Relaxed structures: InCu7O4

In InCu7O4, one O atom in 12 (4-fold site) was replaced by N or F. All runs used one cell of 36 atoms, in which the atoms and the lattice relaxed.

N substituting for O (4-fold site) in InCu7O4 (C2/m), 1 in 12, relaxed in PBEsol:
36
Lattice="4.7547 -4.4763 -0.0321 -1.2745 1.1999 -8.5803 3.6322 8.6214 0.0161" pbc="T T T"
In 3.406 -3.206 -8.451
Cu 5.129 3.231 -8.521
Cu 0.716 3.307 -8.505
O 0.194 -0.182 -7.478
O 4.598 -0.25 -7.238
O 4.159 4.047 -7.222
Cu 1.338 0.672 -6.324
Cu 3.043 7.246 -6.308
Cu 3.824 -1.557 -6.187
Cu 3.355 2.788 -6.195
Cu 5.417 4.898 -6.17
Cu 1.051 5.105 -6.179
N 2.941 -2.769 -5.179
O 2.464 1.56 -5.168
O 2.224 6.068 -5.152
Cu 1.784 -1.68 -4.311
Cu 3.728 0.511 -4.297
Cu -0.635 0.598 -4.342
Cu 5.708 2.624 -4.308
Cu 1.357 2.765 -4.291
Cu 3.346 4.869 -4.281
O 0.569 -0.536 -3.468
O 4.979 -0.549 -3.421
O 4.48 3.684 -3.405
Cu 4.093 -1.851 -2.455
Cu 6.139 0.386 -2.35
Cu 5.727 4.648 -2.439
Cu 1.687 0.38 -2.345
Cu 3.617 2.47 -2.334
Cu 3.355 6.915 -2.329
O 3.378 -3.181 -1.419
O 2.862 1.219 -1.243
O 2.588 5.691 -1.227
Cu 2.401 -2.26 -0.186
In 4.413 -0.162 -0.045
In 4.06 4.226 -0.028

F substituting for O (4-fold site) in InCu7O4 (C2/m), 1 in 12, relaxed in PBEsol:
36
Lattice="4.5118 -4.2476 -0.0703 -1.1808 1.1116 -8.7267 3.6896 8.4391 0.0352" pbc="T T T"
In 3.197 1.013 -8.723
In 2.865 5.18 -8.687
Cu 0.756 3.075 -8.395
Cu 5.171 3.245 -8.43
In 6.562 5.729 -8.294
O 3.651 8.469 -7.932
O 4.42 -0.401 -7.039
O 4.35 4.044 -7.004
Cu 1.165 0.76 -6.69
Cu 2.995 7.224 -6.654
Cu 3.405 2.693 -6.252
Cu 1.2 4.871 -6.217
F 5.137 7.07 -6.21
Cu 3.848 -1.856 -5.935
Cu 5.768 4.703 -5.9
O 2.396 1.399 -5.423
O 2.431 5.957 -5.388
Cu 3.627 0.449 -4.408
Cu 1.435 2.57 -4.358
Cu 5.717 2.598 -4.393
Cu 3.454 4.785 -4.373
Cu 7.596 4.755 -4.381
Cu 5.707 6.534 -4.26
O 4.373 7.79 -3.563
O 4.981 -0.411 -3.46
O 4.394 3.485 -3.425
Cu 3.962 -1.737 -2.647
Cu 5.656 4.582 -2.612
Cu 1.706 0.276 -2.402
Cu 3.51 6.713 -2.367
Cu 6.041 0.575 -2.338
Cu 3.473 2.367 -2.303
O 6.893 5.417 -1.528
O 2.671 1.2 -1.158
O 2.646 5.694 -1.123
Cu 5.758 6.486 -0.517
